Relaxed structures: Hf4ZnGeC2

In Hf4ZnGeC2, one Hf atom in 16 (site 2 of 2) was replaced by Sc, Ti or Ta. All runs used one cell of 32 atoms, in which the atoms and the lattice relaxed.

Hf4ZnGeC2 (P-6m2), relaxed in r2SCAN:
{"group": "P-6m2", "cell": {"a": 3.277, "c": 13.834}, "sites": [["C", "2i", "2/3", "1/3", 0.255], ["Ge", "1d", "1/3", "2/3", 0.5], ["Hf", "2g", 0, 0, 0.3452], ["Hf", "2h", "1/3", "2/3", 0.1645], ["Zn", "1a", 0, 0, 0]]}

Hf4ZnGeC2 (P-6m2), relaxed in PBEsol:
{"group": "P-6m2", "cell": {"a": 3.249, "c": 13.796}, "sites": [["C", "2i", "2/3", "1/3", 0.2544], ["Ge", "1d", "1/3", "2/3", 0.5], ["Hf", "2g", 0, 0, 0.3448], ["Hf", "2h", "1/3", "2/3", 0.1642], ["Zn", "1a", 0, 0, 0]]}

Hf4ZnGeC2 (P-6m2), relaxed in r2SCAN+D3(BJ):
{"group": "P-6m2", "cell": {"a": 3.264, "c": 13.77}, "sites": [["C", "2i", "2/3", "1/3", 0.2546], ["Ge", "1d", "1/3", "2/3", 0.5], ["Hf", "2g", 0, 0, 0.3452], ["Hf", "2h", "1/3", "2/3", 0.1637], ["Zn", "1a", 0, 0, 0]]}

Hf4ZnGeC2 (P-6m2), relaxed in HSE12s:
{"group": "P-6m2", "cell": {"a": 3.277, "c": 14.001}, "sites": [["C", "2i", "2/3", "1/3", 0.2567], ["Ge", "1d", "1/3", "2/3", 0.5], ["Hf", "2g", 0, 0, 0.3457], ["Hf", "2h", "1/3", "2/3", 0.1678], ["Zn", "1a", 0, 0, 0]]}

Sc substituting for Hf (site 2 of 2) in Hf4ZnGeC2 (P-6m2), 1 in 16, relaxed in r2SCAN:
{"group": "P3m1", "cell": {"a": 6.562, "c": 13.829}, "sites": [["C", "1c", "2/3", "1/3", 0.2553], ["C", "1c", "2/3", "1/3", 0.7439], ["C", "3d", 0.1663, 0.3326, 0.7448], ["C", "3d", 0.1682, 0.3364, 0.2564], ["Ge", "1a", 0, 0, 0.4999], ["Ge", "3d", 0.5004, 0.0009, 0.5], ["Hf", "1a", 0, 0, 0.8371], ["Hf", "1b", "1/3", "2/3", 0.3476], ["Hf", "1b", "1/3", "2/3", 0.6542], ["Hf", "3d", 0.0013, 0.5007, 0.1655], ["Hf", "3d", 0.3315, 0.1658, 0.3449], ["Hf", "3d", 0.3329, 0.1664, 0.6546], ["Hf", "3d", 0.5, 0, 0.835], ["Sc", "1a", 0, 0, 0.1605], ["Zn", "1b", "1/3", "2/3", 0.0002], ["Zn", "3d", 0.3523, 0.1762, 0.9992]]}

Sc substituting for Hf (site 2 of 2) in Hf4ZnGeC2 (P-6m2), 1 in 16, relaxed in PBEsol:
{"group": "P3m1", "cell": {"a": 6.502, "c": 13.795}, "sites": [["C", "1c", "2/3", "1/3", 0.2545], ["C", "1c", "2/3", "1/3", 0.7449], ["C", "3d", 0.1663, 0.3326, 0.7455], ["C", "3d", 0.1679, 0.3358, 0.2556], ["Ge", "1a", 0, 0, 0.4999], ["Ge", "3d", 0.5005, 0.001, 0.5], ["Hf", "1a", 0, 0, 0.8372], ["Hf", "1b", "1/3", "2/3", 0.3469], ["Hf", "1b", "1/3", "2/3", 0.6548], ["Hf", "3d", 0.0003, 0.5002, 0.8352], ["Hf", "3d", 0.0017, 0.5008, 0.1652], ["Hf", "3d", 0.3318, 0.1659, 0.3444], ["Hf", "3d", 0.333, 0.1665, 0.6553], ["Sc", "1a", 0, 0, 0.1611], ["Zn", "1b", "1/3", "2/3", 0.0002], ["Zn", "3d", 0.3504, 0.1752, 0.9991]]}

Sc substituting for Hf (site 2 of 2) in Hf4ZnGeC2 (P-6m2), 1 in 16, relaxed in r2SCAN+D3(BJ):
{"group": "P3m1", "cell": {"a": 6.536, "c": 13.761}, "sites": [["C", "1c", "2/3", "1/3", 0.255], ["C", "1c", "2/3", "1/3", 0.7443], ["C", "3d", 0.1663, 0.3326, 0.7452], ["C", "3d", 0.1681, 0.3363, 0.256], ["Ge", "1a", 0, 0, 0.4999], ["Ge", "3d", 0.5005, 0.001, 0.5], ["Hf", "1a", 0, 0, 0.838], ["Hf", "1b", "1/3", "2/3", 0.3475], ["Hf", "1b", "1/3", "2/3", 0.6542], ["Hf", "3d", 0.0001, 0.5, 0.8358], ["Hf", "3d", 0.0014, 0.5007, 0.1647], ["Hf", "3d", 0.3316, 0.1658, 0.3449], ["Hf", "3d", 0.3329, 0.1664, 0.6546], ["Sc", "1a", 0, 0, 0.1597], ["Zn", "1b", "1/3", "2/3", 0.0001], ["Zn", "3d", 0.3518, 0.1759, 0.9993]]}

Sc substituting for Hf (site 2 of 2) in Hf4ZnGeC2 (P-6m2), 1 in 16, relaxed in HSE06:
{"group": "P3m1", "cell": {"a": 6.557, "c": 13.969}, "sites": [["C", "1c", "2/3", "1/3", 0.2562], ["C", "1c", "2/3", "1/3", 0.743], ["C", "3d", 0.1666, 0.3331, 0.7435], ["C", "3d", 0.1682, 0.3365, 0.2575], ["Ge", "1a", 0, 0, 0.4998], ["Ge", "3d", 0.5001, 0.0002, 0.5], ["Hf", "1a", 0, 0, 0.8337], ["Hf", "1b", "1/3", "2/3", 0.3475], ["Hf", "1b", "1/3", "2/3", 0.6542], ["Hf", "3d", 0.0009, 0.5004, 0.1676], ["Hf", "3d", 0.3316, 0.1658, 0.3453], ["Hf", "3d", 0.333, 0.1665, 0.6544], ["Hf", "3d", 0.5002, 0.0004, 0.8327], ["Sc", "1a", 0, 0, 0.1642], ["Zn", "1b", "1/3", "2/3", 0.0001], ["Zn", "3d", 0.3427, 0.1713, 0.9994]]}

Sc substituting for Hf (site 2 of 2) in Hf4ZnGeC2 (P-6m2), 1 in 16, relaxed in HSE12s:
{"group": "P3m1", "cell": {"a": 6.56, "c": 14.0}, "sites": [["C", "1c", "2/3", "1/3", 0.2567], ["C", "1c", "2/3", "1/3", 0.7425], ["C", "3d", 0.1666, 0.3331, 0.743], ["C", "3d", 0.1682, 0.3365, 0.2581], ["Ge", "1a", 0, 0, 0.4999], ["Ge", "3d", 0.5002, 0.0003, 0.5], ["Hf", "1a", 0, 0, 0.8327], ["Hf", "1b", "1/3", "2/3", 0.3478], ["Hf", "1b", "1/3", "2/3", 0.6539], ["Hf", "3d", 0.001, 0.5005, 0.1684], ["Hf", "3d", 0.3317, 0.1659, 0.3455], ["Hf", "3d", 0.3331, 0.1665, 0.6541], ["Hf", "3d", 0.5002, 0.0003, 0.8319], ["Sc", "1a", 0, 0, 0.1652], ["Zn", "1b", "1/3", "2/3", 0.0001], ["Zn", "3d", 0.3419, 0.171, 0.9994]]}

Ti substituting for Hf (site 2 of 2) in Hf4ZnGeC2 (P-6m2), 1 in 16, relaxed in r2SCAN:
{"group": "P3m1", "cell": {"a": 6.535, "c": 13.762}, "sites": [["C", "1c", "2/3", "1/3", 0.252], ["C", "1c", "2/3", "1/3", 0.7474], ["C", "3d", 0.1656, 0.3312, 0.2525], ["C", "3d", 0.1676, 0.3353, 0.7454], ["Ge", "1a", 0, 0, 0.4995], ["Ge", "3d", 0.5001, 0.0002, 0.4992], ["Hf", "1a", 0, 0, 0.8337], ["Hf", "1b", "1/3", "2/3", 0.343], ["Hf", "1b", "1/3", "2/3", 0.6551], ["Hf", "3d", 0.0003, 0.5001, 0.8384], ["Hf", "3d", 0.0007, 0.5003, 0.1612], ["Hf", "3d", 0.3333, 0.1666, 0.3437], ["Hf", "3d", 0.3343, 0.1672, 0.655], ["Ti", "1a", 0, 0, 0.1733], ["Zn", "1b", "1/3", "2/3", 0.999], ["Zn", "3d", 0.2932, 0.1466, 0.0036]]}

Ti substituting for Hf (site 2 of 2) in Hf4ZnGeC2 (P-6m2), 1 in 16, relaxed in PBEsol:
{"group": "P3m1", "cell": {"a": 6.477, "c": 13.73}, "sites": [["C", "1c", "2/3", "1/3", 0.2517], ["C", "1c", "2/3", "1/3", 0.7477], ["C", "3d", 0.1654, 0.3309, 0.2517], ["C", "3d", 0.1675, 0.3351, 0.7461], ["Ge", "1a", 0, 0, 0.4994], ["Ge", "3d", 0.0005, 0.5002, 0.4992], ["Hf", "1a", 0, 0, 0.8342], ["Hf", "1b", "1/3", "2/3", 0.3424], ["Hf", "1b", "1/3", "2/3", 0.6557], ["Hf", "3d", 0.0004, 0.5002, 0.1611], ["Hf", "3d", 0.3333, 0.1666, 0.3432], ["Hf", "3d", 0.3342, 0.1671, 0.6554], ["Hf", "3d", 0.5001, 0.0001, 0.8385], ["Ti", "1a", 0, 0, 0.1733], ["Zn", "1b", "1/3", "2/3", 0.999], ["Zn", "3d", 0.2966, 0.1483, 0.0036]]}

Ti substituting for Hf (site 2 of 2) in Hf4ZnGeC2 (P-6m2), 1 in 16, relaxed in r2SCAN+D3(BJ):
{"group": "P3m1", "cell": {"a": 6.509, "c": 13.697}, "sites": [["C", "1c", "2/3", "1/3", 0.2516], ["C", "1c", "2/3", "1/3", 0.7479], ["C", "3d", 0.1656, 0.3312, 0.2521], ["C", "3d", 0.1677, 0.3353, 0.7458], ["Ge", "1a", 0, 0, 0.4995], ["Ge", "3d", 0.5, 0, 0.4992], ["Hf", "1a", 0, 0, 0.8343], ["Hf", "1b", "1/3", "2/3", 0.3429], ["Hf", "1b", "1/3", "2/3", 0.6552], ["Hf", "3d", 0.0001, 0.5001, 0.8394], ["Hf", "3d", 0.0006, 0.5003, 0.1602], ["Hf", "3d", 0.3334, 0.1667, 0.3436], ["Hf", "3d", 0.3344, 0.1672, 0.655], ["Ti", "1a", 0, 0, 0.1728], ["Zn", "1b", "1/3", "2/3", 0.999], ["Zn", "3d", 0.2927, 0.1463, 0.0036]]}

Ti substituting for Hf (site 2 of 2) in Hf4ZnGeC2 (P-6m2), 1 in 16, relaxed in HSE06:
{"group": "P3m1", "cell": {"a": 6.528, "c": 13.919}, "sites": [["C", "1c", "2/3", "1/3", 0.2539], ["C", "1c", "2/3", "1/3", 0.7455], ["C", "3d", 0.1646, 0.3292, 0.2534], ["C", "3d", 0.1672, 0.3345, 0.7443], ["Ge", "1a", 0, 0, 0.4995], ["Ge", "3d", 0.0008, 0.5004, 0.4992], ["Hf", "1a", 0, 0, 0.8323], ["Hf", "1b", "1/3", "2/3", 0.343], ["Hf", "1b", "1/3", "2/3", 0.6549], ["Hf", "3d", 0.0002, 0.5001, 0.835], ["Hf", "3d", 0.0003, 0.5001, 0.1645], ["Hf", "3d", 0.3333, 0.1667, 0.3442], ["Hf", "3d", 0.334, 0.167, 0.6547], ["Ti", "1a", 0, 0, 0.1759], ["Zn", "1b", "1/3", "2/3", 0.999], ["Zn", "3d", 0.3058, 0.1529, 0.0032]]}

Ti substituting for Hf (site 2 of 2) in Hf4ZnGeC2 (P-6m2), 1 in 16, relaxed in HSE12s:
{"group": "P3m1", "cell": {"a": 6.528, "c": 13.954}, "sites": [["C", "1c", "2/3", "1/3", 0.2545], ["C", "1c", "2/3", "1/3", 0.745], ["C", "3d", 0.1643, 0.3286, 0.2538], ["C", "3d", 0.1672, 0.3343, 0.7438], ["Ge", "1a", 0, 0, 0.4995], ["Ge", "3d", 0.0011, 0.5006, 0.4992], ["Hf", "1a", 0, 0, 0.8316], ["Hf", "1b", "1/3", "2/3", 0.3432], ["Hf", "1b", "1/3", "2/3", 0.6547], ["Hf", "3d", 0.0002, 0.5001, 0.1654], ["Hf", "3d", 0.0003, 0.5002, 0.8342], ["Hf", "3d", 0.3334, 0.1667, 0.3446], ["Hf", "3d", 0.3339, 0.167, 0.6544], ["Ti", "1a", 0, 0, 0.1767], ["Zn", "1b", "1/3", "2/3", 0.999], ["Zn", "3d", 0.3072, 0.1536, 0.0032]]}

Ta substituting for Hf (site 2 of 2) in Hf4ZnGeC2 (P-6m2), 1 in 16, relaxed in r2SCAN:
{"group": "P3m1", "cell": {"a": 6.541, "c": 13.746}, "sites": [["C", "1c", "2/3", "1/3", 0.2523], ["C", "1c", "2/3", "1/3", 0.7483], ["C", "3d", 0.1658, 0.3316, 0.2521], ["C", "3d", 0.1675, 0.335, 0.7459], ["Ge", "1a", 0, 0, 0.4998], ["Ge", "3d", 0.5, 0.0001, 0.4997], ["Hf", "1a", 0, 0, 0.8343], ["Hf", "1b", "1/3", "2/3", 0.3418], ["Hf", "1b", "1/3", "2/3", 0.6554], ["Hf", "3d", 0, 0.5, 0.1601], ["Hf", "3d", 0.0004, 0.5002, 0.8388], ["Hf", "3d", 0.3342, 0.1671, 0.3439], ["Hf", "3d", 0.3344, 0.1672, 0.6553], ["Ta", "1a", 0, 0, 0.1717], ["Zn", "1b", "1/3", "2/3", 0.9987], ["Zn", "3d", 0.2909, 0.1455, 0.0033]]}

Ta substituting for Hf (site 2 of 2) in Hf4ZnGeC2 (P-6m2), 1 in 16, relaxed in PBEsol:
{"group": "P3m1", "cell": {"a": 6.484, "c": 13.717}, "sites": [["C", "1c", "2/3", "1/3", 0.2521], ["C", "1c", "2/3", "1/3", 0.7482], ["C", "3d", 0.1658, 0.3316, 0.2516], ["C", "3d", 0.1674, 0.3349, 0.7465], ["Ge", "1a", 0, 0, 0.4997], ["Ge", "3d", 0.0003, 0.5001, 0.4997], ["Hf", "1a", 0, 0, 0.8347], ["Hf", "1b", "1/3", "2/3", 0.3416], ["Hf", "1b", "1/3", "2/3", 0.6558], ["Hf", "3d", 0.3341, 0.1671, 0.6557], ["Hf", "3d", 0.3341, 0.1671, 0.3436], ["Hf", "3d", 0.5, 0.0001, 0.8387], ["Hf", "3d", 0.5001, 0.0003, 0.1603], ["Ta", "1a", 0, 0, 0.1713], ["Zn", "1b", "1/3", "2/3", 0.9987], ["Zn", "3d", 0.2952, 0.1476, 0.0032]]}

Ta substituting for Hf (site 2 of 2) in Hf4ZnGeC2 (P-6m2), 1 in 16, relaxed in r2SCAN+D3(BJ):
{"group": "P3m1", "cell": {"a": 6.515, "c": 13.685}, "sites": [["C", "1c", "2/3", "1/3", 0.2519], ["C", "1c", "2/3", "1/3", 0.7487], ["C", "3d", 0.1659, 0.3318, 0.2517], ["C", "3d", 0.1675, 0.335, 0.7463], ["Ge", "1a", 0, 0, 0.4998], ["Ge", "3d", 0.0001, 0.5, 0.4997], ["Hf", "1a", 0, 0, 0.8348], ["Hf", "1b", "1/3", "2/3", 0.3418], ["Hf", "1b", "1/3", "2/3", 0.6554], ["Hf", "3d", 0.0003, 0.5001, 0.8397], ["Hf", "3d", 0.3343, 0.1671, 0.3439], ["Hf", "3d", 0.3345, 0.1672, 0.6554], ["Hf", "3d", 0.5, 0.0001, 0.1593], ["Ta", "1a", 0, 0, 0.1711], ["Zn", "1b", "1/3", "2/3", 0.9987], ["Zn", "3d", 0.291, 0.1455, 0.0032]]}

Ta substituting for Hf (site 2 of 2) in Hf4ZnGeC2 (P-6m2), 1 in 16, relaxed in HSE06:
{"group": "P3m1", "cell": {"a": 6.536, "c": 13.884}, "sites": [["C", "1c", "2/3", "1/3", 0.254], ["C", "1c", "2/3", "1/3", 0.7466], ["C", "3d", 0.1655, 0.3309, 0.253], ["C", "3d", 0.1673, 0.3345, 0.7449], ["Ge", "1a", 0, 0, 0.4998], ["Ge", "3d", 0.0002, 0.5001, 0.4997], ["Hf", "1a", 0, 0, 0.833], ["Hf", "1b", "1/3", "2/3", 0.3419], ["Hf", "1b", "1/3", "2/3", 0.6551], ["Hf", "3d", 0.0004, 0.5002, 0.8359], ["Hf", "3d", 0.3338, 0.1669, 0.3441], ["Hf", "3d", 0.334, 0.167, 0.6551], ["Hf", "3d", 0.5, 0, 0.1631], ["Ta", "1a", 0, 0, 0.1735], ["Zn", "1b", "1/3", "2/3", 0.9985], ["Zn", "3d", 0.2987, 0.1493, 0.0033]]}

Ta substituting for Hf (site 2 of 2) in Hf4ZnGeC2 (P-6m2), 1 in 16, relaxed in HSE12s:
{"group": "P3m1", "cell": {"a": 6.537, "c": 13.917}, "sites": [["C", "1c", "2/3", "1/3", 0.2546], ["C", "1c", "2/3", "1/3", 0.746], ["C", "3d", 0.1653, 0.3306, 0.2535], ["C", "3d", 0.1672, 0.3344, 0.7444], ["Ge", "1a", 0, 0, 0.4998], ["Ge", "3d", 0.0003, 0.5002, 0.4997], ["Hf", "1a", 0, 0, 0.8323], ["Hf", "1b", "1/3", "2/3", 0.3421], ["Hf", "1b", "1/3", "2/3", 0.6548], ["Hf", "3d", 0.0004, 0.5002, 0.835], ["Hf", "3d", 0.3338, 0.1669, 0.3444], ["Hf", "3d", 0.3339, 0.167, 0.6549], ["Hf", "3d", 0.5, 0.0001, 0.164], ["Ta", "1a", 0, 0, 0.1743], ["Zn", "1b", "1/3", "2/3", 0.9985], ["Zn", "3d", 0.2998, 0.1499, 0.0033]]}
